Relaxed structures: Cu4Cd3SnBi4

In Cu4Cd3SnBi4, every Sn atom was replaced by Mg, Ge or Pb. Each began in the structure of Cu4Cd3SnBi4, and the atoms and the lattice relaxed within its symmetry.

Cu4Cd3SnBi4 (P-43m), relaxed in r2SCAN (VASP):
{"group": "P-43m", "cell": {"a": 6.513}, "sites": [["Bi", "1b", 0.5, 0.5, 0.5], ["Bi", "3d", 0, 0, 0.5], ["Cd", "3c", 0, 0.5, 0.5], ["Cu", "4e", 0.2479, 0.2479, 0.7521], ["Sn", "1a", 0, 0, 0]]}

Cu4Cd3SnBi4 (P-43m), relaxed in vdW-DF3-opt1 (Quantum ESPRESSO):
{"group": "P-43m", "cell": {"a": 6.471}, "sites": [["Bi", "1b", 0.5, 0.5, 0.5], ["Bi", "3d", 0, 0, 0.5], ["Cd", "3c", 0, 0.5, 0.5], ["Cu", "4e", 0.2493, 0.2493, 0.7507], ["Sn", "1a", 0, 0, 0]]}

Cu4Cd3SnBi4 (P-43m), relaxed in LDA (SIESTA):
{"group": "P-43m", "cell": {"a": 6.416}, "sites": [["Bi", "1b", 0.5, 0.5, 0.5], ["Bi", "3d", 0, 0, 0.5], ["Cd", "3c", 0, 0.5, 0.5], ["Cu", "4e", 0.2507, 0.2507, 0.7493], ["Sn", "1a", 0, 0, 0]]}

Cu4MgCd3Bi4 (P-43m), relaxed in PBEsol (VASP):
{"group": "P-43m", "cell": {"a": 6.402}, "sites": [["Bi", "1b", 0.5, 0.5, 0.5], ["Bi", "3d", 0, 0, 0.5], ["Cd", "3c", 0, 0.5, 0.5], ["Cu", "4e", 0.2507, 0.2507, 0.7493], ["Mg", "1a", 0, 0, 0]]}

Cu4MgCd3Bi4 (P-43m), relaxed in vdW-DF3-opt1 (Quantum ESPRESSO):
{"group": "P-43m", "cell": {"a": 6.408}, "sites": [["Bi", "1b", 0.5, 0.5, 0.5], ["Bi", "3d", 0, 0, 0.5], ["Cd", "3c", 0, 0.5, 0.5], ["Cu", "4e", 0.2499, 0.2499, 0.7501], ["Mg", "1a", 0, 0, 0]]}

Cu4MgCd3Bi4 (P-43m), relaxed in LDA (SIESTA):
{"group": "P-43m", "cell": {"a": 6.359}, "sites": [["Bi", "1b", 0.5, 0.5, 0.5], ["Bi", "3d", 0, 0, 0.5], ["Cd", "3c", 0, 0.5, 0.5], ["Cu", "4e", 0.2514, 0.2514, 0.7486], ["Mg", "1a", 0, 0, 0]]}

Cu4Cd3GeBi4 (P-43m), relaxed in PBEsol (VASP):
{"group": "P-43m", "cell": {"a": 6.398}, "sites": [["Bi", "1b", 0.5, 0.5, 0.5], ["Bi", "3d", 0, 0, 0.5], ["Cd", "3c", 0, 0.5, 0.5], ["Cu", "4e", 0.2421, 0.2421, 0.7579], ["Ge", "1a", 0, 0, 0]]}

Cu4Cd3GeBi4 (P-43m), relaxed in vdW-DF3-opt1 (Quantum ESPRESSO):
{"group": "P-43m", "cell": {"a": 6.411}, "sites": [["Bi", "1b", 0.5, 0.5, 0.5], ["Bi", "3d", 0, 0, 0.5], ["Cd", "3c", 0, 0.5, 0.5], ["Cu", "4e", 0.2424, 0.2424, 0.7576], ["Ge", "1a", 0, 0, 0]]}

Cu4Cd3GeBi4 (P-43m), relaxed in LDA (SIESTA):
{"group": "P-43m", "cell": {"a": 6.356}, "sites": [["Bi", "1b", 0.5, 0.5, 0.5], ["Bi", "3d", 0, 0, 0.5], ["Cd", "3c", 0, 0.5, 0.5], ["Cu", "4e", 0.2444, 0.2444, 0.7556], ["Ge", "1a", 0, 0, 0]]}

Cu4Cd3PbBi4 (P-43m), relaxed in PBEsol (VASP):
{"group": "P-43m", "cell": {"a": 6.493}, "sites": [["Bi", "1b", 0.5, 0.5, 0.5], ["Bi", "3d", 0, 0, 0.5], ["Cd", "3c", 0, 0.5, 0.5], ["Cu", "4e", 0.2545, 0.2545, 0.7455], ["Pb", "1a", 0, 0, 0]]}

Cu4Cd3PbBi4 (P-43m), relaxed in vdW-DF3-opt1 (Quantum ESPRESSO):
{"group": "P-43m", "cell": {"a": 6.506}, "sites": [["Bi", "1b", 0.5, 0.5, 0.5], ["Bi", "3d", 0, 0, 0.5], ["Cd", "3c", 0, 0.5, 0.5], ["Cu", "4e", 0.2551, 0.2551, 0.7449], ["Pb", "1a", 0, 0, 0]]}

Cu4Cd3PbBi4 (P-43m), relaxed in LDA (SIESTA):
{"group": "P-43m", "cell": {"a": 6.448}, "sites": [["Bi", "1b", 0.5, 0.5, 0.5], ["Bi", "3d", 0, 0, 0.5], ["Cd", "3c", 0, 0.5, 0.5], ["Cu", "4e", 0.2561, 0.2561, 0.7439], ["Pb", "1a", 0, 0, 0]]}
